Mo4WRu3 (P4/mmm)

Mo4WRu3 was derived from Ti4WRu3 (P4/mmm) by replacing Ti by Mo.

Method
r2SCAN: meta-GGA DFT (our DFT code), gave the structure
HSE06: hybrid DFT (our DFT code), at the r2SCAN geometry
PBEsol: plane-wave DFT (our DFT code), relaxed for itself
MACE-MPA-0: machine-learned potential, relaxed for itself

Computing times, on virtual CPUs of a shared AMD EPYC server
Method | k-points | One run
r2SCAN (our DFT code) | 13×13×3 | 42 s on 1 CPU
r2SCAN (GPAW) | 13×13×3 | not given
PBEsol (our DFT code) | 13×13×3 | 26 s on 1 CPU
r2SCAN+rVV10 (VASP) | 13×13×3 | not given
mBEEF (VASP) | 13×13×3 | not given
HSE06 (our DFT code) | 11×11×3 | 34 s on 8 CPUs
MACE-MPA-0 | n/a | under 1 s on 1 CPU
One run is the wall time to compute the 8-atom cell from scratch, at fixed geometry with those k-points, plus any analysis of its bands, orbitals and charges, which differs between methods.

A machine-learned potential finds that this structure, once disturbed, distorts and gains at least 124 meV per atom. HSE06 tends to make a metal's bands too wide and its moments too large, so a GGA is often nearer to measurement. The density of states is a broadened average over interpolated bands, and can be 20% or more from the value at the Fermi level itself.

Properties
Property | r2SCAN | HSE06 | PBEsol | MACE-MPA-0
Formation energy (eV/atom) | 0.233 | n/a | 0.234 | 0.233
Volume per atom (Å³) | 15.07 | n/a | 14.81 | 15.23
Density of states at E_F (states/eV per atom) | 1.16 | 0.87 | 1.26 | n/a
Highest phonon at Γ (cm⁻¹) | n/a | n/a | 209 | 181

It has no band gap in r2SCAN, and the states at the Fermi level are mainly Mo d and Ru d. It has none in HSE06 either.

Stability
At 0 K, PBEsol finds it unstable against strain. In r2SCAN it is unstable against its elements.

Structure
data_Mo4WRu3
_symmetry_space_group_name_H-M 'P4/mmm'
_symmetry_Int_Tables_number 123
_cell_length_a 3.2
_cell_length_b 3.2
_cell_length_c 11.776
_cell_angle_alpha 90
_cell_angle_beta 90
_cell_angle_gamma 90
loop_
_atom_site_label
_atom_site_fract_x
_atom_site_fract_y
_atom_site_fract_z
Mo1 0 0 0.1292
Mo2 0 0 0.3889
Ru1 0.5 0.5 0.5
Ru2 0.5 0.5 0.2597
W1 0.5 0.5 0